Relaxed structures: ErTiGe

The outermost plane of Er on both faces of a (001) film of ErTiGe was replaced by Y, La or Gd. The film has 6 atoms in its cell. They relaxed, at the in-plane lattice that an earlier step gave it.

A (001) film of ErTiGe, about 8 Å thick, spin-polarized, relaxed in PBEsol (our DFT code):
6
Lattice="4.0044 0 0 0 4.0044 0 0 0 18.1804" pbc="T T F"
Er 0 2.002 6.513
Ge 2.002 0 7.261
Ti 0 0 9.09
Ti 2.002 2.002 9.09
Ge 0 2.002 10.919
Er 2.002 0 11.667

A (001) film of ErTiGe, about 8 Å thick, with Y for the outermost Er, relaxed in PBEsol (our DFT code):
6
Lattice="4.0044 0 0 0 4.0044 0 0 0 18.154" pbc="T T F"
Y 0 2.002 6.507
Ge 2.002 0 7.218
Ti 0 0 9.077
Ti 2.002 2.002 9.077
Ge 0 2.002 10.936
Y 2.002 0 11.647

A (001) film of ErTiGe, about 8 Å thick, with Y for the outermost Er, relaxed in r2SCAN (VASP):
6
Lattice="4.0044 0 0 0 4.0044 0 0 0 18.154" pbc="T T F"
Y 0 2.002 6.463
Ge 2.002 0 7.188
Ti 0 0 9.077
Ti 2.002 2.002 9.077
Ge 0 2.002 10.966
Y 2.002 0 11.691

A (001) film of ErTiGe, about 8 Å thick, with La for the outermost Er, spin-polarized, relaxed in PBEsol (our DFT code):
6
Lattice="4.0044 0 0 0 4.0044 0 0 0 18.154" pbc="T T F"
La 0 2.002 6.248
Ge 2.002 0 7.286
Ti 0 0 9.077
Ti 2.002 2.002 9.077
Ge 0 2.002 10.868
La 2.002 0 11.906

A (001) film of ErTiGe, about 8 Å thick, with La for the outermost Er, spin-polarized, relaxed in r2SCAN (VASP) (doubtful):
6
Lattice="4.0044 0 0 0 4.0044 0 0 0 18.154" pbc="T T F"
La 0 2.002 6.173
Ge 2.002 0 7.257
Ti 0 0 9.077
Ti 2.002 2.002 9.077
Ge 0 2.002 10.897
La 2.002 0 11.981

A (001) film of ErTiGe, about 8 Å thick, with Gd for the outermost Er, spin-polarized, relaxed in PBEsol (our DFT code):
6
Lattice="4.0044 0 0 0 4.0044 0 0 0 18.154" pbc="T T F"
Gd 0 2.002 6.468
Ge 2.002 0 7.24
Ti 0 0 9.077
Ti 2.002 2.002 9.077
Ge 0 2.002 10.914
Gd 2.002 0 11.686

A (001) film of ErTiGe, about 8 Å thick, with Gd for the outermost Er, spin-polarized, relaxed in r2SCAN (VASP):
6
Lattice="4.0044 0 0 0 4.0044 0 0 0 18.154" pbc="T T F"
Gd 0 2.002 6.404
Ge 2.002 0 7.212
Ti 0 0 9.077
Ti 2.002 2.002 9.077
Ge 0 2.002 10.942
Gd 2.002 0 11.75
